Relaxed structures from a DFT study of interstitial Mn in GeTe (R3m)

They can include metastable forms and reference structures, such as a clean host or a free molecule. Learned potentials proposed many of the starting structures, and made any amorphous part.

A periodic cell (Ge25MnTe25, charge -2, atomic moments summing to 3.1 μB), relaxed in r2SCAN+rVV10:
51
Lattice="0 0 -10.8076 10.4285 6.0209 -3.6025 0 -12.0418 -3.6025" pbc="T T T"
Ge 8.313 -4.814 -14.463
Ge 6.234 -8.43 -14.44
Te 2.161 -6 -12.962
Te 0.012 -9.654 -12.878
Te 6.242 -6.014 -12.879
Te 4.191 -2.455 -12.88
Te 6.28 1.169 -12.901
Te 8.348 4.811 -12.876
Te 8.349 -2.424 -12.833
Te 10.237 1.22 -12.728
Ge 4.139 -7.157 -10.974
Ge 2.149 -3.709 -10.976
Ge 6.419 -3.542 -10.959
Ge 0.055 -7.214 -10.929
Ge 8.352 -0.025 -10.88
Ge 8.292 -7.251 -10.788
Ge 4.141 -0.062 -10.789
Ge 10.414 3.563 -10.8
Mn 2.065 -6.05 -9.785
Te 0.006 -12.037 -9.297
Te 6.238 -8.432 -9.283
Te 2.094 -1.253 -9.284
Te 4.17 2.395 -9.292
Te 8.341 2.379 -9.263
Te 8.327 -4.843 -9.221
Te 4.333 -4.745 -9.248
Te 6.238 -1.236 -9.219
Te 10.404 -1.239 -9.244
Te 2.024 -8.63 -9.126
Ge 0.003 -9.642 -7.278
Ge 6.303 -6.021 -7.3
Ge 4.216 -2.404 -7.297
Ge 8.321 -2.445 -7.282
Ge 2.049 1.095 -7.293
Ge 10.413 1.202 -7.288
Ge 10.405 -6.021 -7.226
Ge 6.267 1.147 -7.228
Ge 2.068 -6.053 -7.13
Te 4.194 -7.243 -5.653
Te 2.099 -3.617 -5.651
Te 6.267 -3.63 -5.663
Te 4.191 -0.026 -5.67
Te 8.35 -0.013 -5.673
Ge 4.238 -4.802 -3.763
Ge 2.094 -8.476 -3.687
Ge 6.264 -1.269 -3.658
Ge 8.246 2.394 -3.693
Ge 2.097 -1.259 -3.629
Ge 4.138 2.386 -3.595
Te 0.005 -2.435 -2.087
Te 2.077 1.186 -2.061

A periodic cell (Ge25MnTe25, atomic moments summing to 3.3 μB), relaxed in r2SCAN+rVV10:
51
Lattice="0 0 -10.8076 10.4285 6.0209 -3.6025 0 -12.0418 -3.6025" pbc="T T T"
Ge 10.383 -1.224 -14.463
Ge 6.225 -8.446 -14.443
Ge 8.301 -4.846 -14.448
Te 4.261 -2.429 -12.955
Te 8.362 -2.391 -12.958
Te 0.036 -9.615 -12.922
Te 4.202 -9.6 -12.883
Te 2.098 -5.995 -12.949
Te 6.25 -5.996 -12.94
Te 10.427 -6.012 -12.944
Te 6.247 1.194 -12.884
Te 10.4 1.212 -12.905
Te 8.35 4.802 -12.899
Mn 1.886 -1.266 -11.945
Ge 4.156 -7.264 -10.867
Ge 8.236 -7.191 -10.915
Ge 2.048 -3.73 -10.871
Ge 10.374 -3.655 -10.92
Ge 4.175 -0.006 -10.859
Ge 8.316 -0.005 -10.858
Ge 10.346 3.578 -10.944
Ge 2.055 -10.818 -10.847
Ge 6.216 -3.621 -10.832
Te 2.115 -8.415 -9.322
Te 6.252 -8.415 -9.344
Te 4.238 -4.804 -9.29
Te 8.389 -4.824 -9.33
Te 6.306 -1.2 -9.289
Te 8.338 2.404 -9.311
Te 2.107 -1.209 -9.197
Ge 6.191 -6.02 -7.28
Ge 4.178 -2.438 -7.253
Ge 8.287 -2.398 -7.266
Ge 10.404 1.09 -7.319
Ge 6.25 1.206 -7.332
Ge 2.033 -6.037 -7.245
Ge 10.265 -5.983 -7.234
Te 2.116 -10.731 -5.766
Te 4.19 -7.212 -5.756
Te 10.246 3.499 -5.775
Te 0.02 -7.242 -5.727
Te 2.1 -3.614 -5.743
Te 6.278 -3.593 -5.721
Te 4.216 0.026 -5.713
Te 8.353 -0.01 -5.731
Ge 2.14 -1.175 -3.79
Ge 4.096 -4.847 -3.722
Ge 6.259 -1.164 -3.705
Ge 4.215 2.394 -3.724
Ge 2.053 -8.458 -3.65
Ge 8.305 2.386 -3.64

A periodic cell (Ge25MnTe25, atomic moments summing to 3.3 μB), relaxed in r2SCAN+rVV10:
51
Lattice="0 0 -10.8076 10.4285 6.0209 -3.6025 0 -12.0418 -3.6025" pbc="T T T"
Te 8.347 -7.22 -16.529
Ge 6.153 -8.442 -14.513
Ge 8.326 -4.854 -14.49
Ge 10.405 -1.233 -14.462
Te 0.002 -9.603 -12.925
Te 4.154 -9.64 -12.919
Te 2.128 -6.017 -12.929
Te 6.275 -6.014 -12.937
Te 4.173 -2.396 -12.926
Te 8.356 -2.409 -12.944
Te 6.214 1.182 -12.871
Ge 8.419 -7.101 -11.051
Ge 4.146 -0.017 -10.957
Ge 4.114 -7.254 -10.9
Ge 6.208 -3.662 -10.886
Ge 10.398 -3.632 -10.866
Ge 8.281 -0.078 -10.916
Ge 2.069 -3.644 -10.85
Te 8.332 2.404 -9.493
Te 2.11 -8.44 -9.345
Te 0.008 -4.818 -9.324
Te 4.201 -4.829 -9.319
Te 8.359 -4.791 -9.325
Te 2.083 -1.202 -9.298
Te 6.241 -1.212 -9.314
Te 6.185 -8.423 -9.24
Ge 0.074 -2.369 -7.383
Ge 6.083 1.11 -7.362
Ge 2.046 -6.026 -7.286
Ge 6.225 -6.032 -7.255
Ge 4.158 -2.414 -7.315
Ge 8.295 -2.448 -7.302
Ge 2.069 1.186 -7.317
Ge 10.395 -6.024 -7.246
Mn 8.373 2.425 -6.767
Te 0.015 -7.206 -5.733
Te 4.175 -7.214 -5.733
Te 2.097 -3.603 -5.727
Te 6.265 -3.585 -5.744
Te 0.014 0.005 -5.729
Te 4.15 -0.011 -5.71
Te 8.314 -0.064 -5.642
Ge 0.172 -4.809 -3.826
Ge 2.02 -8.451 -3.688
Ge 4.149 -4.83 -3.671
Ge 2.118 -1.187 -3.705
Ge 6.231 -1.202 -3.687
Ge 4.158 2.386 -3.689
Ge 8.259 2.357 -3.685
Te 0.128 -2.34 -2.052
Te 2.095 1.202 -2.116

A periodic cell (Ge25MnTe25, charge -5, atomic moments summing to 2.7 μB), relaxed in r2SCAN+rVV10:
51
Lattice="0 0 -10.8076 10.4285 6.0209 -3.6025 0 -12.0418 -3.6025" pbc="T T T"
Ge 6.216 -8.43 -14.632
Ge 8.398 -4.821 -14.591
Te 2.11 -6.066 -12.855
Te 8.354 -2.47 -12.867
Te 6.246 1.179 -12.866
Te 8.308 4.767 -12.866
Te 0.008 -9.703 -12.847
Te 6.29 -6.081 -12.813
Te 4.206 -2.433 -12.816
Ge 0.03 -7.305 -10.976
Ge 4.241 -7.244 -11.017
Ge 2.18 -3.606 -10.982
Ge 6.269 -3.637 -10.979
Ge 4.199 -0.041 -10.988
Ge 8.379 -0.023 -10.977
Te 0.002 -4.856 -9.403
Te 2.059 -8.502 -9.265
Te 4.179 -4.842 -9.267
Te 2.101 -1.256 -9.268
Te 8.331 -4.881 -9.236
Te 10.407 -1.314 -9.213
Te 6.263 -1.249 -9.218
Te 4.152 2.368 -9.233
Te 8.27 2.364 -9.205
Ge 2.195 -6.099 -7.478
Ge 0.021 -2.343 -7.477
Ge 0.024 -9.728 -7.441
Ge 6.329 -6.06 -7.371
Ge 4.302 -2.378 -7.426
Ge 8.358 -2.428 -7.354
Ge 2.114 1.217 -7.363
Ge 8.39 4.83 -7.357
Ge 6.281 1.151 -7.347
Mn 0.25 -4.721 -6.575
Te 4.184 -7.249 -5.604
Te 6.3 -3.656 -5.635
Te 0.024 -0.05 -5.609
Te 8.319 -0.059 -5.644
Te 4.187 -0.014 -5.63
Te 6.241 3.592 -5.643
Te 2.307 -3.532 -5.469
Ge 2.168 -8.458 -3.76
Ge 6.295 -1.225 -3.787
Ge 4.227 2.391 -3.775
Ge 8.328 2.414 -3.781
Ge 4.225 -4.858 -3.737
Ge 0.018 -4.848 -3.734
Ge 2.112 -1.208 -3.742
Te 0.012 -2.434 -2.051
Te 2.092 1.199 -2.008
Ge 0.048 0.005 -0.194

A periodic cell (Ge25MnTe25, charge -4, atomic moments summing to 0.5 μB), relaxed in r2SCAN+rVV10:
51
Lattice="0 0 -10.8076 10.4285 6.0209 -3.6025 0 -12.0418 -3.6025" pbc="T T T"
Te 10.392 -3.603 -16.489
Ge 10.382 -1.17 -14.64
Ge 8.313 -4.865 -14.532
Te 6.262 -6.052 -12.879
Te 2.029 -6.048 -12.876
Te 6.263 1.193 -12.872
Te 4.151 -2.437 -12.836
Te 8.33 -2.43 -12.842
Te 8.331 4.81 -12.818
Ge 2.107 -3.585 -10.96
Ge 8.345 0.056 -11.034
Ge 6.377 3.68 -11.026
Ge 4.198 -7.352 -10.922
Ge 6.261 -3.558 -10.937
Ge 10.424 -3.624 -10.94
Ge 4.145 -0.07 -10.948
Ge 10.373 3.613 -10.929
Te 2.079 -1.244 -9.284
Te 6.202 -1.242 -9.272
Te 4.134 2.383 -9.295
Te 8.318 2.426 -9.279
Te 1.958 -8.436 -9.195
Te 4.154 -4.86 -9.218
Te 0.029 -4.834 -9.214
Te 8.319 -4.813 -9.22
Te 10.4 -1.211 -9.232
Ge 4.177 -2.47 -7.437
Ge 8.38 -2.406 -7.355
Ge 2.192 1.264 -7.4
Ge 8.411 4.856 -7.434
Ge 2.113 -6 -7.35
Ge 6.239 -5.999 -7.332
Ge 6.167 1.284 -7.319
Mn 4.348 2.506 -6.295
Te 4.167 -7.218 -5.668
Te 0.019 0.012 -5.678
Te 2.062 -3.616 -5.638
Te 6.259 -3.584 -5.616
Te 4.105 -0.112 -5.593
Te 8.298 0.006 -5.612
Te 10.418 3.587 -5.618
Te 6.498 3.747 -5.581
Ge 4.196 2.418 -3.9
Ge 4.225 -4.848 -3.833
Ge 2.014 -8.42 -3.742
Ge 0.05 -4.844 -3.73
Ge 2.072 -1.203 -3.736
Ge 6.289 -1.197 -3.748
Ge 8.357 2.379 -3.725
Te 2.021 1.167 -2.02
Ge 0.069 0.036 -0.26

A periodic cell (Ge25MnTe25, charge -4, atomic moments summing to 0.5 μB), relaxed in r2SCAN+rVV10:
51
Lattice="0 0 -10.8076 10.4285 6.0209 -3.6025 0 -12.0418 -3.6025" pbc="T T T"
Ge 8.407 -4.794 -14.667
Te 8.411 -2.374 -12.968
Te 0.043 -9.654 -12.828
Te 2.164 -5.977 -12.833
Te 6.299 -5.986 -12.799
Te 4.224 -2.39 -12.805
Te 6.283 1.229 -12.826
Te 8.367 4.822 -12.816
Mn 10.407 -1.202 -11.399
Ge 0.014 -7.224 -10.952
Ge 4.161 -7.166 -11.031
Ge 2.13 -3.674 -11.034
Ge 6.191 -3.65 -10.982
Ge 4.14 0.02 -11.008
Ge 6.228 3.596 -10.994
Ge 10.377 -3.495 -10.941
Ge 8.41 -0.093 -10.921
Te 2.107 -8.386 -9.285
Te 0.042 -4.826 -9.299
Te 4.258 -4.765 -9.298
Te 6.278 -8.377 -9.184
Te 8.358 -4.808 -9.154
Te 2.136 -1.209 -9.183
Te 4.252 2.395 -9.182
Te 8.383 2.402 -9.188
Te 6.274 -1.196 -9.148
Ge 2.027 -6.055 -7.467
Ge 6.344 -5.963 -7.398
Ge 10.422 -6.013 -7.389
Ge 4.266 -2.363 -7.398
Ge 8.378 -2.387 -7.408
Ge 2.075 1.174 -7.445
Ge 6.268 1.194 -7.39
Ge 8.352 4.783 -7.391
Ge 0.059 -2.344 -7.337
Te 2.108 -10.798 -5.585
Te 4.152 -7.219 -5.601
Te 2.085 -3.624 -5.594
Te 6.264 -3.607 -5.557
Te 0.033 -0.001 -5.634
Te 4.183 0.018 -5.604
Te 8.348 0.048 -5.62
Te 0.071 -7.183 -5.243
Ge 6.311 -1.166 -3.853
Ge 2.165 -8.434 -3.807
Ge 0.047 -4.752 -3.802
Ge 4.208 -4.805 -3.774
Ge 2.07 -1.225 -3.8
Ge 8.328 2.41 -3.838
Ge 4.261 2.423 -3.722
Te 0.026 -2.331 -1.971

A periodic cell (Ge25MnTe25, charge -4, atomic moments summing to 0.4 μB), relaxed in r2SCAN+rVV10:
51
Lattice="0 0 -10.8076 10.4285 6.0209 -3.6025 0 -12.0418 -3.6025" pbc="T T T"
Te 10.378 -3.652 -16.444
Ge 8.398 -4.784 -14.563
Ge 10.387 -1.226 -14.561
Ge 6.261 -8.401 -14.546
Te 4.091 -2.447 -13.159
Te 6.163 -6.035 -12.853
Te 10.319 -6.034 -12.877
Te 8.282 -2.44 -12.888
Te 6.191 1.174 -12.894
Te 8.27 4.748 -12.867
Te 4.108 -9.649 -12.822
Te 2.035 -6.04 -12.847
Te 10.289 1.128 -12.746
Ge 6.199 -3.533 -11.107
Ge 4.204 -0.069 -11.115
Ge 4.145 -7.268 -11.014
Ge 8.422 0.056 -10.982
Ge 2.101 -10.794 -10.944
Ge 2.181 -3.546 -10.899
Mn 4.257 -2.343 -10.659
Te 1.982 -8.448 -9.261
Te 10.347 -1.239 -9.26
Te 8.267 2.368 -9.259
Te 6.193 -8.439 -9.24
Te 8.297 -4.858 -9.212
Te 4.085 -4.835 -9.196
Te 2.025 -1.257 -9.192
Te 6.165 -1.252 -9.032
Ge 0.026 -9.628 -7.352
Ge 6.302 -6.012 -7.353
Ge 10.367 -6.014 -7.399
Ge 8.313 -2.419 -7.35
Ge 6.233 1.199 -7.354
Ge 10.408 1.202 -7.36
Ge 4.211 -9.595 -7.347
Ge 2.07 -5.947 -7.335
Ge 0.055 -2.442 -7.342
Ge 4.215 -2.376 -7.33
Ge 8.389 4.844 -7.314
Te 4.096 -7.305 -5.667
Te 8.292 -0.024 -5.699
Te 1.967 -3.674 -5.609
Te 6.196 -3.672 -5.638
Te 4.084 -0.015 -5.635
Te 10.378 3.59 -5.642
Ge 4.181 -4.88 -3.766
Ge 2.03 -1.152 -3.772
Ge 6.255 -1.199 -3.776
Ge 8.298 2.392 -3.757
Ge 2.137 -8.384 -3.722
Te 2.026 1.141 -2.051

A periodic cell (Ge25MnTe25, charge +2, net moment 5 μB), relaxed in HSE06:
51
Lattice="0 0 -10.8076 10.4285 6.0209 -3.6025 0 -12.0418 -3.6025" pbc="T T T"
Ge 8.32 -4.806 -14.43
Ge 10.408 -1.211 -14.426
Ge 8.336 2.207 -14.406
Te 2.083 -6.013 -12.97
Te 6.253 -6.007 -12.965
Te 4.18 -2.394 -12.963
Te 0.024 -9.584 -12.925
Te 8.364 -2.378 -12.923
Te 6.265 1.201 -12.948
Te 8.394 4.841 -12.753
Ge 4.092 -7.187 -10.915
Ge 2.046 -3.617 -10.881
Ge 6.178 -3.633 -10.91
Ge 8.32 -0.076 -10.866
Ge 6.215 3.581 -10.852
Ge 4.162 -0.016 -10.836
Ge 0.151 0.086 -10.737
Te 2.098 -8.411 -9.354
Te 8.353 -4.721 -9.446
Te 6.271 -1.22 -9.366
Te 8.359 2.392 -9.361
Te 0.03 -4.806 -9.333
Te 4.195 -4.818 -9.346
Te 2.14 -1.215 -9.323
Te 4.172 2.407 -9.339
Ge 8.32 4.798 -7.556
Ge 0.054 -9.644 -7.305
Ge 8.327 -2.454 -7.279
Ge 6.255 1.112 -7.311
Ge 10.377 1.136 -7.307
Ge 2.063 -6.033 -7.23
Ge 6.084 -5.933 -7.197
Ge 0 -2.443 -7.226
Ge 4.16 -2.435 -7.221
Ge 2.108 1.214 -7.249
Te 6.196 3.575 -5.888
Te 0.02 -7.231 -5.761
Te 4.197 -0.005 -5.756
Te 4.176 -7.226 -5.744
Te 2.123 -3.612 -5.719
Te 6.288 -3.598 -5.728
Te 0.032 0.011 -5.736
Te 8.361 0.008 -5.744
Mn 8.339 4.809 -4.646
Ge 4.096 -4.806 -3.663
Ge 2.111 -1.16 -3.704
Ge 4.175 2.403 -3.673
Ge 2.069 -8.441 -3.633
Ge 6.236 -1.224 -3.629
Te 0.094 -2.453 -2.24
Te 2.11 1.212 -2.138

A periodic cell (Ge25MnTe25, charge +1, net moment 4 μB), relaxed in HSE06:
51
Lattice="0 0 -10.8076 10.4285 6.0209 -3.6025 0 -12.0418 -3.6025" pbc="T T T"
Ge 8.319 -4.837 -14.467
Ge 10.396 -1.236 -14.457
Ge 8.295 2.189 -14.405
Te 2.075 -6.023 -12.977
Te 6.252 -6.028 -12.966
Te 4.171 -2.408 -12.975
Te 0.005 -9.626 -12.939
Te 8.35 -2.413 -12.948
Te 6.236 1.179 -12.932
Te 8.347 4.815 -12.827
Ge 4.101 -7.219 -10.91
Ge 2.039 -3.617 -10.886
Ge 6.172 -3.63 -10.916
Ge 8.307 -0.037 -10.861
Ge 6.213 3.585 -10.895
Ge 10.402 3.596 -10.863
Ge 4.136 -0.025 -10.848
Te 2.079 -8.432 -9.377
Te 4.179 -4.83 -9.353
Te 8.352 -4.693 -9.421
Te 6.25 -1.215 -9.373
Te 8.335 2.4 -9.363
Te 0.012 -4.827 -9.35
Te 2.098 -1.209 -9.336
Te 4.149 2.389 -9.341
Ge 8.42 4.858 -7.492
Ge 0.05 -9.648 -7.306
Ge 4.131 -2.426 -7.252
Ge 8.317 -2.45 -7.283
Ge 6.231 1.133 -7.309
Ge 10.373 1.134 -7.315
Ge 2.096 1.206 -7.303
Ge 2.041 -6.034 -7.239
Ge 6.045 -5.96 -7.201
Te 0.005 -7.231 -5.768
Te 4.171 -0.008 -5.773
Te 8.338 0.01 -5.753
Te 6.084 3.507 -5.78
Te 4.141 -7.235 -5.729
Te 2.091 -3.612 -5.742
Te 6.257 -3.605 -5.747
Te 0.006 0.002 -5.742
Mn 8.27 4.77 -4.759
Ge 4.127 -4.838 -3.656
Ge 2.099 -1.159 -3.704
Ge 4.196 2.419 -3.728
Ge 2.053 -8.453 -3.642
Ge 6.229 -1.243 -3.635
Te 0.113 -2.47 -2.217
Te 2.079 1.198 -2.118
Ge 0.171 0.092 -0.073

A periodic cell (Ge25MnTe25, net moment 3 μB), relaxed in HSE06:
51
Lattice="0 0 -10.8076 10.4285 6.0209 -3.6025 0 -12.0418 -3.6025" pbc="T T T"
Ge 10.261 -1.325 -14.518
Ge 8.328 -4.883 -14.422
Ge 4.158 -4.848 -14.388
Te 2.075 -6.05 -12.959
Te 0.003 -9.662 -12.881
Te 6.275 -6.046 -12.868
Te 4.179 -2.414 -12.868
Te 8.321 -2.444 -12.923
Te 6.281 1.184 -12.901
Te 8.369 4.804 -12.888
Te 10.294 1.295 -12.821
Ge 2.1 -3.463 -10.972
Ge 4.303 -7.336 -10.946
Ge 8.363 0 -10.87
Ge 8.317 -7.228 -10.805
Ge 6.338 -3.585 -10.836
Ge 4.177 -0.06 -10.802
Ge 6.242 3.574 -10.801
Ge 10.409 3.557 -10.827
Mn 2.112 -5.984 -10.008
Te 2.129 -8.598 -9.261
Te 8.399 -4.828 -9.301
Te 2.113 -1.212 -9.298
Te 6.287 -1.187 -9.287
Te 4.19 2.389 -9.29
Te 8.361 2.377 -9.313
Te 4.372 -4.723 -9.225
Ge 0.027 -9.657 -7.262
Ge 6.255 -6.051 -7.232
Ge 8.281 -2.462 -7.185
Ge 4.168 -2.43 -7.238
Ge 2.047 1.102 -7.243
Ge 6.216 1.15 -7.213
Ge 10.359 1.18 -7.22
Ge 2.08 -6.04 -7.091
Te 0.029 -7.231 -5.709
Te 4.206 -7.233 -5.698
Te 2.113 -3.61 -5.693
Te 6.27 -3.627 -5.694
Te 0.016 0.004 -5.689
Te 4.193 -0.004 -5.681
Te 8.341 -0.016 -5.672
Te 6.294 3.608 -5.693
Ge 2.053 -8.514 -3.613
Ge 2.068 -1.235 -3.599
Ge 6.215 -1.22 -3.626
Ge 4.135 2.385 -3.625
Ge 8.262 2.389 -3.636
Ge 10.381 5.973 -3.611
Te 0.015 -2.421 -2.086
Te 2.093 1.201 -2.112

A periodic cell (Ge25MnTe25, charge -1, net moment 2 μB), relaxed in HSE06:
51
Lattice="0 0 -10.8076 10.4285 6.0209 -3.6025 0 -12.0418 -3.6025" pbc="T T T"
Ge 2.076 -8.426 -14.396
Ge 8.314 -4.828 -14.429
Ge 6.247 -1.224 -14.348
Te 0.026 -9.635 -12.912
Te 2.102 -6.033 -12.873
Te 6.264 -6.02 -12.906
Te 4.168 -2.427 -12.869
Te 8.362 -2.418 -12.886
Te 6.277 1.203 -12.885
Te 8.374 4.819 -12.89
Ge 6.245 -3.659 -10.858
Ge 2.085 -3.634 -10.873
Ge 4.139 -0.014 -10.854
Ge 8.411 0.021 -10.89
Ge 2.046 -10.856 -10.819
Ge 0.007 -7.226 -10.844
Ge 4.151 -7.237 -10.838
Ge 6.278 3.599 -10.839
Te 6.284 -1.207 -9.404
Te 2.119 -8.433 -9.285
Te 0.022 -4.818 -9.274
Te 4.18 -4.834 -9.294
Te 8.369 -4.793 -9.306
Te 2.087 -1.217 -9.295
Te 4.218 2.399 -9.307
Te 8.373 2.412 -9.281
Ge 8.562 -2.436 -7.431
Ge 6.361 1.38 -7.433
Ge 2.09 -6.023 -7.265
Ge 4.046 -2.504 -7.297
Ge 0.016 -2.432 -7.266
Ge 0.015 -9.64 -7.238
Ge 6.241 -6.072 -7.215
Ge 8.355 4.783 -7.188
Mn 6.318 -1.184 -6.554
Te 0.031 -7.23 -5.68
Te 4.185 -7.221 -5.713
Te 2.036 -3.655 -5.652
Te 0.026 -0.017 -5.713
Te 6.281 3.611 -5.706
Te 6.211 -3.752 -5.58
Te 4.041 0.006 -5.58
Te 8.507 0.079 -5.628
Ge 0.127 -4.764 -3.68
Ge 4.206 -4.811 -3.666
Ge 2.125 -1.202 -3.667
Ge 4.164 2.358 -3.621
Ge 8.361 2.388 -3.64
Ge 10.422 5.982 -3.634
Te 0.014 -2.413 -2.066
Te 2.102 1.186 -2.097

A periodic cell (Ge25MnTe25, charge -2, net moment 3 μB), relaxed in HSE06:
51
Lattice="0 0 -10.8076 10.4285 6.0209 -3.6025 0 -12.0418 -3.6025" pbc="T T T"
Ge 8.34 -4.833 -14.509
Ge 10.337 -1.212 -14.5
Te 8.349 -2.422 -12.954
Te 0.03 -9.63 -12.922
Te 2.119 -6.017 -12.936
Te 6.271 -6.037 -12.926
Te 4.149 -2.408 -12.922
Te 6.259 1.202 -12.895
Te 10.423 1.227 -12.942
Te 8.37 4.83 -12.944
Ge 4.248 -7.227 -11.028
Ge 6.315 3.644 -10.969
Ge 2.056 -3.6 -10.87
Ge 4.246 0.036 -10.943
Ge 8.349 0.017 -10.853
Ge 10.415 3.614 -10.908
Ge 6.238 -3.652 -10.818
Te 4.165 -4.846 -9.357
Te 4.26 2.458 -9.423
Te 2.105 -1.182 -9.32
Te 6.277 -1.183 -9.332
Te 10.421 -1.226 -9.318
Te 8.338 2.427 -9.322
Te 8.299 -4.847 -9.24
Te 1.842 -8.391 -9.139
Ge 6.358 -5.989 -7.373
Ge 1.983 1.143 -7.436
Ge 6.295 1.269 -7.426
Ge 0.03 -9.637 -7.345
Ge 4.12 -2.488 -7.294
Ge 8.342 -2.446 -7.267
Ge 8.501 4.907 -7.346
Ge 2.059 -6.079 -7.231
Ge 10.388 1.203 -7.214
Mn 4.073 2.35 -6.275
Te 8.315 0.005 -5.757
Te 6.409 3.699 -5.755
Te 4.171 -7.223 -5.691
Te 2.079 -3.601 -5.748
Te 6.276 -3.632 -5.736
Te 0 -0.004 -5.705
Te 10.382 3.588 -5.638
Te 4.082 -0.232 -5.538
Ge 8.422 2.475 -3.771
Ge 2.156 -8.387 -3.737
Ge 4.192 -4.824 -3.65
Ge 2.1 -1.18 -3.742
Ge 10.426 6.018 -3.678
Ge 6.194 -1.201 -3.629
Ge 4.184 2.413 -3.52
Te 2.09 1.205 -2.115

A periodic cell (Ge25MnTe25, charge -3, net moment 4 μB), relaxed in HSE06:
51
Lattice="0 0 -10.8076 10.4285 6.0209 -3.6025 0 -12.0418 -3.6025" pbc="T T T"
Ge 10.393 -1.242 -14.662
Ge 8.29 -4.83 -14.634
Te 0.051 -9.618 -12.754
Te 2.134 -6.009 -12.755
Te 6.308 -5.976 -12.778
Te 4.218 -2.364 -12.769
Te 8.413 -2.379 -12.758
Te 6.294 1.209 -12.732
Te 8.35 4.816 -12.608
Ge 2.037 -3.688 -11.085
Ge 6.225 -3.65 -11.074
Ge 10.383 -3.615 -11.079
Ge 8.271 -0.067 -11.066
Ge 4.093 -0.037 -11.063
Ge 6.199 3.574 -11.082
Ge 4.125 -7.272 -11.043
Ge 10.394 3.566 -11.032
Te 8.42 -4.623 -9.256
Te 2.166 -8.381 -9.177
Te 4.25 -4.774 -9.159
Te 2.13 -1.176 -9.152
Te 6.297 -1.178 -9.152
Te 8.412 2.421 -9.175
Te 0.042 -4.8 -9.137
Te 4.195 2.417 -9.113
Ge 8.306 4.791 -7.658
Ge 2.022 -6.098 -7.473
Ge 4.125 -2.427 -7.457
Ge 8.257 -2.421 -7.485
Ge 2.061 1.186 -7.523
Ge 10.384 1.188 -7.472
Ge 6.198 1.182 -7.441
Ge 6.025 -5.968 -7.322
Te 0.066 -7.215 -5.564
Te 2.151 -3.574 -5.554
Te 4.258 0.036 -5.574
Te 8.424 0.036 -5.557
Te 6.166 3.554 -5.572
Te 4.2 -7.204 -5.526
Te 6.297 -3.593 -5.534
Te 0.024 0.008 -5.534
Mn 8.384 4.835 -4.668
Ge 2.017 -8.484 -3.858
Ge 4.082 -4.851 -3.861
Ge 2.065 -1.248 -3.873
Ge 6.161 -1.229 -3.87
Ge 4.07 2.345 -3.862
Ge 8.276 2.174 -3.72
Te 0.212 -2.447 -2.05
Te 2.152 1.236 -1.968
Ge 0.162 0.088 -0.18

A periodic cell (Ge25MnTe25, charge -4, net moment 1 μB), relaxed in HSE06:
51
Lattice="0 0 -10.8076 10.4285 6.0209 -3.6025 0 -12.0418 -3.6025" pbc="T T T"
Te 10.384 -3.593 -16.35
Ge 8.383 -4.678 -14.552
Ge 10.38 -1.337 -14.594
Te 4.23 -2.384 -12.975
Te 2.072 -6.036 -12.947
Te 6.245 -6.019 -12.835
Te 8.387 -2.277 -12.829
Te 6.177 1.25 -12.738
Te 8.322 4.798 -12.246
Ge 4.248 0.032 -11.078
Ge 4.144 -7.226 -10.977
Ge 8.191 -0.044 -10.99
Ge 6.227 -3.663 -10.907
Ge 6.096 3.516 -10.836
Ge 2.137 -3.704 -10.718
Te 8.425 -4.525 -9.357
Te 2.114 -8.399 -9.287
Te 6.239 -1.216 -9.344
Te 0.088 -4.773 -9.182
Te 4.353 -4.846 -9.232
Te 4.082 2.351 -9.2
Te 8.343 2.389 -9.232
Te 2.084 -1.259 -9.145
Ge 8.349 4.816 -7.927
Ge 0.003 -9.574 -7.405
Ge 1.99 -6.036 -7.36
Ge 4.037 -2.393 -7.389
Ge 6.25 1.173 -7.376
Ge 6.732 -6.395 -7.261
Ge 0.146 -2.45 -7.347
Ge 2.121 1.219 -7.339
Ge 10.372 1.197 -7.304
Ge 8.292 -2.326 -7.115
Te 0.054 -7.192 -5.769
Te 6.085 3.507 -5.8
Te 0.078 0.04 -5.676
Te 4.217 0.001 -5.685
Te 2.226 -3.648 -5.624
Te 6.345 -3.568 -5.579
Te 8.412 0.165 -5.628
Te 4.176 -7.324 -5.533
Mn 8.411 4.851 -5.433
Ge 2.156 -8.387 -3.873
Ge 4.063 -4.934 -3.786
Ge 6.202 -1.286 -3.757
Ge 2.141 -1.24 -3.804
Ge 3.989 2.298 -3.654
Ge 8.261 2.998 -3.66
Ge 9.86 5.688 -3.575
Te 0.297 -2.49 -2.152
Te 2.02 1.161 -2.089

A periodic cell (Ge25MnTe25, charge -5, net moment 2 μB), relaxed in HSE06:
51
Lattice="0 0 -10.8076 10.4285 6.0209 -3.6025 0 -12.0418 -3.6025" pbc="T T T"
Te 10.353 -3.598 -16.331
Ge 10.416 -1.28 -14.677
Ge 8.38 -4.648 -14.575
Te 2.06 -6.046 -12.894
Te 4.181 -2.409 -12.857
Te 6.206 -6.033 -12.782
Te 8.361 -2.277 -12.793
Te 6.192 1.245 -12.721
Te 8.327 4.802 -12.222
Ge 4.283 0.014 -11.089
Ge 8.339 -0.01 -11.092
Ge 4.14 -7.234 -10.997
Ge 10.426 -3.546 -10.995
Ge 2.208 -3.666 -10.863
Ge 6.233 -3.624 -10.922
Ge 6.114 3.526 -10.84
Te 8.405 -4.551 -9.357
Te 2.09 -8.407 -9.252
Te 6.226 -1.22 -9.291
Te 4.274 -4.856 -9.198
Te 4.079 2.348 -9.166
Te 8.31 2.362 -9.179
Te 0.06 -4.798 -9.133
Te 2.064 -1.284 -9.126
Ge 8.345 4.814 -7.941
Ge 4.103 -2.389 -7.471
Ge 2.001 -6.009 -7.412
Ge 0.17 -2.468 -7.369
Ge 6.239 1.174 -7.396
Ge 6.74 -6.387 -7.256
Ge 8.362 -2.283 -7.261
Ge 2.135 1.227 -7.346
Ge 10.41 1.183 -7.319
Te 6.053 3.488 -5.777
Te 4.199 -0.015 -5.65
Te 0.01 -7.222 -5.649
Te 2.214 -3.67 -5.588
Te 0.064 0.033 -5.638
Te 8.366 0.102 -5.596
Te 4.178 -7.31 -5.517
Te 6.308 -3.58 -5.53
Mn 8.367 4.825 -5.435
Ge 2.159 -8.348 -3.884
Ge 4.169 -4.823 -3.891
Ge 6.23 -1.292 -3.807
Ge 2.144 -1.246 -3.791
Ge 3.967 2.285 -3.683
Ge 8.272 3.001 -3.655
Ge 9.855 5.686 -3.631
Te 0.263 -2.494 -2.15
Te 2.01 1.157 -2.061
